Relaxed structures: CsNbCl6

In CsNbCl6, one Nb atom in 4 was replaced by Ti, Sn or Ta. All runs used one cell of 32 atoms, in which the atoms and the lattice relaxed.

CsNbCl6 (R-3m), relaxed in r2SCAN+rVV10 (our DFT code):
{"group": "R-3m", "cell": {"a": 6.8, "c": 18.483}, "sites": [["Cl", "18h", 0.0056, 0.5028, 0.0931], ["Cs", "3a", 0, 0, 0], ["Nb", "3b", 0, 0, 0.5]]}

CsNbCl6 (R-3m), relaxed in mBEEF (VASP):
{"group": "R-3m", "cell": {"a": 6.962, "c": 19.015}, "sites": [["Cl", "18h", 0.0138, 0.5069, 0.0952], ["Cs", "3a", 0, 0, 0], ["Nb", "3b", 0, 0, 0.5]]}

Ti substituting for Nb in CsNbCl6 (R-3m), 1 in 4, spin-polarized, relaxed in r2SCAN (our DFT code):
{"group": "R-3m", "cell": {"a": 13.792, "c": 18.764}, "sites": [["Cl", "18h", 0.0797, 0.1594, 0.5721], ["Cl", "18h", 0.0861, 0.1722, 0.7601], ["Cl", "36i", 0.0045, 0.2518, 0.9056], ["Cs", "3a", 0, 0, 0], ["Cs", "9e", 0, 0.5, 0], ["Nb", "9d", 0, 0.5, 0.5], ["Ti", "3b", 0, 0, 0.5]]}

Ti substituting for Nb in CsNbCl6 (R-3m), 1 in 4, spin-polarized, relaxed in PBEsol (our DFT code):
{"group": "R-3m", "cell": {"a": 13.619, "c": 18.55}, "sites": [["Cl", "18h", 0.0802, 0.1604, 0.5726], ["Cl", "18h", 0.0856, 0.1712, 0.7594], ["Cl", "36i", 0.0033, 0.2511, 0.9061], ["Cs", "3a", 0, 0, 0], ["Cs", "9e", 0, 0.5, 0], ["Nb", "9d", 0, 0.5, 0.5], ["Ti", "3b", 0, 0, 0.5]]}

Ti substituting for Nb in CsNbCl6 (R-3m), 1 in 4, spin-polarized, relaxed in r2SCAN+rVV10 (our DFT code):
{"group": "R-3m", "cell": {"a": 13.553, "c": 18.385}, "sites": [["Cl", "18h", 0.081, 0.162, 0.5733], ["Cl", "18h", 0.0848, 0.1695, 0.7588], ["Cl", "36i", 0.0019, 0.2506, 0.9069], ["Cs", "3a", 0, 0, 0], ["Cs", "9e", 0, 0.5, 0], ["Nb", "9d", 0, 0.5, 0.5], ["Ti", "3b", 0, 0, 0.5]]}

Ti substituting for Nb in CsNbCl6 (R-3m), 1 in 4, spin-polarized, relaxed in mBEEF (VASP):
{"group": "R-3m", "cell": {"a": 13.875, "c": 18.942}, "sites": [["Cl", "18h", 0.0792, 0.1584, 0.5714], ["Cl", "18h", 0.0867, 0.1735, 0.7612], ["Cl", "36i", 0.0062, 0.2528, 0.9048], ["Cs", "3a", 0, 0, 0], ["Cs", "9e", 0, 0.5, 0], ["Nb", "9d", 0, 0.5, 0.5], ["Ti", "3b", 0, 0, 0.5]]}

Sn substituting for Nb in CsNbCl6 (R-3m), 1 in 4, spin-polarized, relaxed in r2SCAN (our DFT code):
{"group": "R-3m", "cell": {"a": 13.849, "c": 18.885}, "sites": [["Cl", "18h", 0.0827, 0.1653, 0.5752], ["Cl", "18h", 0.0858, 0.1717, 0.7619], ["Cl", "36i", 0.0059, 0.2532, 0.9059], ["Cs", "3a", 0, 0, 0], ["Cs", "9e", 0, 0.5, 0], ["Nb", "9d", 0, 0.5, 0.5], ["Sn", "3b", 0, 0, 0.5]]}

Sn substituting for Nb in CsNbCl6 (R-3m), 1 in 4, spin-polarized, relaxed in PBEsol (our DFT code):
{"group": "R-3m", "cell": {"a": 13.683, "c": 18.698}, "sites": [["Cl", "18h", 0.0835, 0.1671, 0.5761], ["Cl", "18h", 0.0853, 0.1705, 0.7615], ["Cl", "36i", 0.0048, 0.2527, 0.9064], ["Cs", "3a", 0, 0, 0], ["Cs", "9e", 0, 0.5, 0], ["Nb", "9d", 0, 0.5, 0.5], ["Sn", "3b", 0, 0, 0.5]]}

Sn substituting for Nb in CsNbCl6 (R-3m), 1 in 4, spin-polarized, relaxed in r2SCAN+rVV10 (our DFT code):
{"group": "R-3m", "cell": {"a": 13.615, "c": 18.502}, "sites": [["Cl", "18h", 0.084, 0.168, 0.5764], ["Cl", "18h", 0.0845, 0.1689, 0.7607], ["Cl", "36i", 0.0034, 0.2519, 0.9072], ["Cs", "3a", 0, 0, 0], ["Cs", "9e", 0, 0.5, 0], ["Nb", "9d", 0, 0.5, 0.5], ["Sn", "3b", 0, 0, 0.5]]}

Sn substituting for Nb in CsNbCl6 (R-3m), 1 in 4, spin-polarized, relaxed in mBEEF (VASP):
{"group": "R-3m", "cell": {"a": 13.928, "c": 19.039}, "sites": [["Cl", "18h", 0.0821, 0.1642, 0.5744], ["Cl", "18h", 0.0865, 0.173, 0.7628], ["Cl", "36i", 0.0074, 0.254, 0.9051], ["Cs", "3a", 0, 0, 0], ["Cs", "9e", 0, 0.5, 0], ["Nb", "9d", 0, 0.5, 0.5], ["Sn", "3b", 0, 0, 0.5]]}

Ta substituting for Nb in CsNbCl6 (R-3m), 1 in 4, relaxed in r2SCAN (our DFT code):
{"group": "R-3m", "cell": {"a": 13.848, "c": 18.882}, "sites": [["Cl", "18h", 0.0803, 0.1607, 0.572], ["Cl", "18h", 0.0861, 0.1721, 0.7611], ["Cl", "36i", 0.0055, 0.2528, 0.9056], ["Cs", "3a", 0, 0, 0], ["Cs", "9e", 0, 0.5, 0], ["Nb", "9d", 0, 0.5, 0.5], ["Ta", "3b", 0, 0, 0.5]]}

Ta substituting for Nb in CsNbCl6 (R-3m), 1 in 4, relaxed in PBEsol (our DFT code):
{"group": "R-3m", "cell": {"a": 13.704, "c": 18.688}, "sites": [["Cl", "18h", 0.0809, 0.1617, 0.5725], ["Cl", "18h", 0.0856, 0.1713, 0.7607], ["Cl", "36i", 0.0047, 0.2524, 0.9061], ["Cs", "3a", 0, 0, 0], ["Cs", "9e", 0, 0.5, 0], ["Nb", "9d", 0, 0.5, 0.5], ["Ta", "3b", 0, 0, 0.5]]}

Ta substituting for Nb in CsNbCl6 (R-3m), 1 in 4, relaxed in r2SCAN+rVV10 (our DFT code):
{"group": "R-3m", "cell": {"a": 13.612, "c": 18.478}, "sites": [["Cl", "18h", 0.0816, 0.1633, 0.5733], ["Cl", "18h", 0.0848, 0.1696, 0.7597], ["Cl", "36i", 0.0029, 0.2515, 0.9069], ["Cs", "3a", 0, 0, 0], ["Cs", "9e", 0, 0.5, 0], ["Nb", "9d", 0, 0.5, 0.5], ["Ta", "3b", 0, 0, 0.5]]}

Ta substituting for Nb in CsNbCl6 (R-3m), 1 in 4, relaxed in mBEEF (VASP):
{"group": "R-3m", "cell": {"a": 13.924, "c": 19.013}, "sites": [["Cl", "18h", 0.0796, 0.1592, 0.5712], ["Cl", "18h", 0.0868, 0.1736, 0.7618], ["Cl", "36i", 0.0069, 0.2534, 0.9048], ["Cs", "3a", 0, 0, 0], ["Cs", "9e", 0, 0.5, 0], ["Nb", "9d", 0, 0.5, 0.5], ["Ta", "3b", 0, 0, 0.5]]}
